Relaxed structures: TiIrSi

In TiIrSi, one Ir atom in 8 was replaced by Sn or Au. All runs used one cell of 24 atoms, in which the atoms and the lattice relaxed.

Sn substituting for Ir in TiIrSi (Pnma), 1 in 8, relaxed in r2SCAN:
24
Lattice="-6.3147 -3.8372 0.0377 6.3147 -3.8372 -0.0377 -0.0438 -3.8372 7.3083" pbc="T T T"
Ir 4.124 -2.878 0.433
Sn -2.187 -2.878 0.486
Si 1.504 -6.715 0.925
Si 1.687 -2.878 0.854
Ti -0.163 -4.777 1.328
Ti -0.163 -0.979 1.328
Ti -3.352 -4.843 2.403
Ti 2.963 -4.75 2.365
Si -1.461 -6.715 2.731
Si -1.46 -2.878 2.965
Ir 0.952 -6.715 3.22
Ir 0.975 -2.878 3.168
Ir -0.952 -8.599 4.12
Ir -0.952 -4.831 4.12
Si 1.438 -8.637 4.563
Si 1.438 -4.794 4.563
Ti -3.012 -6.715 4.861
Ti 3.21 -6.715 4.928
Ti 0.191 -10.552 5.961
Ti 0.059 -6.715 6.021
Si -1.716 -8.751 6.31
Si -1.716 -4.68 6.31
Ir 2.19 -8.662 6.849
Ir -4.124 -8.605 6.886

Sn substituting for Ir in TiIrSi (Pnma), 1 in 8, relaxed in PBEsol:
24
Lattice="-6.265 -3.826 0.0374 6.265 -3.826 -0.0374 -0.0432 -3.826 7.2914" pbc="T T T"
Ir 4.09 -2.869 0.425
Sn -2.164 -2.869 0.483
Si 1.478 -6.695 0.92
Si 1.667 -2.869 0.862
Ti -0.161 -4.76 1.329
Ti -0.161 -0.979 1.329
Ti -3.33 -4.82 2.394
Ti 2.935 -4.745 2.356
Si -1.462 -6.695 2.715
Si -1.459 -2.869 2.958
Ir 0.945 -6.695 3.218
Ir 0.966 -2.869 3.171
Ir -0.946 -8.569 4.099
Ir -0.946 -4.822 4.099
Si 1.438 -8.613 4.558
Si 1.438 -4.778 4.558
Ti -2.985 -6.695 4.852
Ti 3.188 -6.695 4.925
Ti 0.186 -10.521 5.941
Ti 0.072 -6.695 6
Si -1.692 -8.723 6.293
Si -1.692 -4.668 6.293
Ir 2.171 -8.637 6.841
Ir -4.094 -8.58 6.878

Sn substituting for Ir in TiIrSi (Pnma), 1 in 8, relaxed in HSE06:
24
Lattice="-6.2983 -3.8217 0.0408 6.2983 -3.8217 -0.0408 -0.0475 -3.8217 7.2728" pbc="T T T"
Ir 4.118 -2.866 0.418
Sn -2.197 -2.866 0.482
Si 1.678 -2.866 0.843
Si 1.482 -6.688 0.924
Ti -0.165 -4.749 1.328
Ti -0.165 -0.984 1.328
Ti -3.343 -4.839 2.398
Ti 2.955 -4.715 2.357
Si -1.461 -6.688 2.724
Si -1.472 -2.866 2.95
Ir 0.959 -2.866 3.149
Ir 0.943 -6.688 3.209
Ir -0.938 -8.571 4.102
Ir -0.938 -4.805 4.102
Si 1.443 -8.601 4.537
Si 1.443 -4.775 4.537
Ti -3.011 -6.688 4.828
Ti 3.203 -6.688 4.9
Ti 0.194 -10.51 5.928
Ti 0.049 -6.688 5.994
Si -1.714 -8.71 6.275
Si -1.714 -4.666 6.275
Ir 2.189 -8.629 6.821
Ir -4.11 -8.569 6.862

Au substituting for Ir in TiIrSi (Pnma), 1 in 8, relaxed in r2SCAN:
24
Lattice="-6.2932 -3.8374 0.0189 6.2932 -3.8374 -0.0189 -0.0221 -3.8374 7.2457" pbc="T T T"
Ir 4.12 -2.878 0.438
Au -2.154 -2.878 0.514
Si 1.634 -6.715 0.892
Si 1.692 -2.878 0.858
Ti -0.138 -4.807 1.303
Ti -0.138 -0.949 1.303
Ti 2.963 -4.735 2.343
Ti -3.33 -4.859 2.362
Si -1.447 -6.715 2.726
Si -1.455 -2.878 2.836
Ir 0.965 -2.878 3.147
Ir 0.972 -6.715 3.174
Ir -0.966 -8.621 4.07
Ir -0.966 -4.81 4.07
Si 1.428 -8.637 4.52
Si 1.428 -4.794 4.52
Ti -3.017 -6.715 4.883
Ti 3.248 -6.715 4.916
Ti 0.142 -10.553 5.931
Ti 0.131 -6.715 5.932
Si -1.716 -8.668 6.309
Si -1.716 -4.763 6.309
Ir -4.118 -8.624 6.807
Ir 2.175 -8.644 6.788

Au substituting for Ir in TiIrSi (Pnma), 1 in 8, relaxed in PBEsol:
24
Lattice="-6.2424 -3.8273 0.019 6.2424 -3.8273 -0.019 -0.022 -3.8273 7.2265" pbc="T T T"
Ir 4.085 -2.87 0.428
Au -2.135 -2.87 0.497
Si 1.608 -6.698 0.892
Si 1.669 -2.87 0.867
Ti -0.141 -4.79 1.304
Ti -0.141 -0.951 1.304
Ti 2.937 -4.735 2.332
Ti -3.305 -4.833 2.351
Si -1.445 -6.698 2.709
Si -1.457 -2.87 2.821
Ir 0.963 -6.698 3.173
Ir 0.96 -2.87 3.152
Ir -0.961 -8.596 4.05
Ir -0.961 -4.8 4.05
Si 1.427 -8.614 4.514
Si 1.427 -4.782 4.514
Ti -2.989 -6.698 4.876
Ti 3.226 -6.698 4.903
Ti 0.14 -10.525 5.913
Ti 0.141 -6.698 5.912
Si -1.691 -8.646 6.29
Si -1.691 -4.75 6.29
Ir -4.086 -8.602 6.799
Ir 2.156 -8.621 6.78

Au substituting for Ir in TiIrSi (Pnma), 1 in 8, relaxed in r2SCAN+SOC:
24
Lattice="-6.2939 -3.8348 0.018 6.2939 -3.8348 -0.018 -0.0209 -3.8348 7.2389" pbc="T T T"
Ir 4.118 -2.876 0.437
Au -2.156 -2.876 0.512
Si 1.636 -6.711 0.892
Si 1.689 -2.876 0.858
Ti -0.137 -4.805 1.3
Ti -0.137 -0.948 1.3
Ti 2.965 -4.73 2.341
Ti -3.329 -4.857 2.359
Si -1.449 -6.711 2.724
Si -1.458 -2.876 2.828
Ir 0.962 -2.876 3.145
Ir 0.971 -6.711 3.171
Ir -0.964 -8.616 4.066
Ir -0.964 -4.806 4.066
Si 1.431 -8.631 4.516
Si 1.431 -4.791 4.516
Ti -3.019 -6.711 4.879
Ti 3.249 -6.711 4.912
Ti 0.141 -10.546 5.927
Ti 0.132 -6.711 5.927
Si -1.713 -8.66 6.304
Si -1.713 -4.762 6.304
Ir -4.115 -8.618 6.801
Ir 2.179 -8.638 6.783

Au substituting for Ir in TiIrSi (Pnma), 1 in 8, relaxed in HSE06:
24
Lattice="-6.2697 -3.823 0.0181 6.2697 -3.823 -0.0181 -0.0211 -3.823 7.2217" pbc="T T T"
Ir 4.114 -2.867 0.423
Au -2.178 -2.867 0.532
Si 1.665 -2.867 0.826
Si 1.623 -6.69 0.91
Ti -0.145 -4.783 1.299
Ti -0.145 -0.951 1.299
Ti 2.958 -4.647 2.344
Ti -3.312 -4.911 2.363
Si -1.435 -6.69 2.728
Si -1.448 -2.867 2.819
Ir 0.938 -2.867 3.114
Ir 0.975 -6.69 3.177
Ir -0.954 -8.601 4.056
Ir -0.954 -4.78 4.056
Si 1.439 -8.612 4.497
Si 1.439 -4.768 4.497
Ti -3.003 -6.69 4.844
Ti 3.233 -6.69 4.936
Ti 0.151 -10.513 5.904
Ti 0.121 -6.69 5.909
Si -1.705 -8.615 6.288
Si -1.705 -4.765 6.288
Ir -4.097 -8.59 6.785
Ir 2.173 -8.613 6.767
